Relaxed structures: SnZn4Te5

In SnZn4Te5, every Sn atom was replaced by Cd or Pb. Each began in the structure of SnZn4Te5, and the atoms and the lattice relaxed within its symmetry.

SnZn4Te5 (R-3m), unstable to distortion according to a learned potential, relaxed in PBEsol (VASP):
{"group": "R-3m", "cell": {"a": 4.076, "c": 50.298}, "sites": [["Sn", "3a", 0, 0, 0], ["Te", "3b", 0, 0, 0.5], ["Te", "6c", 0, 0, 0.1018], ["Te", "6c", 0, 0, 0.2946], ["Zn", "6c", 0, 0, 0.1981], ["Zn", "6c", 0, 0, 0.4051]]}

CdZn4Te5 (R-3m), unstable to distortion according to a learned potential, relaxed in PBEsol (VASP):
{"group": "R-3m", "cell": {"a": 4.038, "c": 49.964}, "sites": [["Cd", "3a", 0, 0, 0], ["Te", "3b", 0, 0, 0.5], ["Te", "6c", 0, 0, 0.1016], ["Te", "6c", 0, 0, 0.2962], ["Zn", "6c", 0, 0, 0.1991], ["Zn", "6c", 0, 0, 0.4023]]}

PbZn4Te5 (R-3m), unstable to distortion according to a learned potential, relaxed in PBEsol (VASP):
{"group": "R-3m", "cell": {"a": 4.086, "c": 50.848}, "sites": [["Pb", "3a", 0, 0, 0], ["Te", "3b", 0, 0, 0.5], ["Te", "6c", 0, 0, 0.1029], ["Te", "6c", 0, 0, 0.2922], ["Zn", "6c", 0, 0, 0.1978], ["Zn", "6c", 0, 0, 0.4057]]}
